Computed properties of Ti2TaNbBi2 (P21/m)

This crystal was built from TiNbSb (I4mm) by relaxing it anew from a structure of space group P4/nmm, then replacing Sb by Bi, then making a 2 + 2 superlattice of Nb and Ta (100) planes.

How was it computed?
Our DFT code relaxed the cell in r2SCAN, with our DFT code's soft PAW datasets, plane waves to 500 eV, Gaussian smearing of 0.1 eV. A copy was also relaxed with the hybrid HSE06 (our DFT code), PBEsol (our DFT code) and the machine-learned potential SevenNet-0.

Computing times, on virtual CPUs of a shared AMD EPYC server
Method | k-points | One run
r2SCAN (our DFT code) | 9×5×4 | 2.1 min on 1 CPU
r2SCAN (VASP) | 9×5×4 | not given
PBEsol (our DFT code) | 9×5×4 | 88 s on 1 CPU
rSCAN (VASP) | 9×5×4 | not given
MS-PBEl (VASP) | 9×5×4 | not given
HSE06 (our DFT code) | 9×5×4 | 88 s on 8 CPUs
SevenNet-0 | n/a | under 1 s on 1 CPU
One run is the wall time to compute the 12-atom cell from scratch, at fixed geometry with those k-points, plus any analysis of its bands, orbitals and charges, which differs between methods.

HSE06 tends to make a metal's bands too wide and its moments too large, so a GGA is often nearer to measurement. The density of states is a broadened average over interpolated bands, and can be 20% or more from the value at the Fermi level itself. The k-mesh alone can make changes of about 3% in the density of states, so its trend here is hardly resolved. A review of the runs doubts the density of states, as the average over energy may be far from the value at the Fermi level itself, and can even change the other way.

What does the calculation predict?
Property | r2SCAN | HSE06 | PBEsol | SevenNet-0
Formation energy (eV/atom) | 0.013 | −0.027 | −0.010 | 0.038
Volume per atom (Å³) | 19.71 | 19.39 | 19.25 | 20.14
Bulk modulus (GPa) | n/a | n/a | 133 | 108
Density of states within 0.4 eV of E_F (states/eV per atom) | 0.63 | 0.43 | 0.71 | n/a
Shear modulus (GPa) | n/a | n/a | 72 | 37
Debye temperature from elasticity (K) | n/a | n/a | 313 | 228

It has no band gap in r2SCAN, and the states at the Fermi level are mainly Ti d and Nb d. It has none in HSE06 either.

What is known of its stability?
At 0 K, PBEsol finds no imaginary vibration at the zone centre.

Where are the atoms?
Monoclinic, P21/m (No. 11), with a = 7.219 Å, b = 3.611 Å, c = 9.072 Å, β = 90.0°
Ti 2e (0.374, 1/4, 0.081), 2e (0.876, 1/4, 0.079)
Ta 2e (0.376, 1/4, 0.425)
Nb 2e (0.126, 3/4, 0.575)
Bi 2e (0.375, 1/4, 0.761), 2e (0.125, 3/4, 0.241)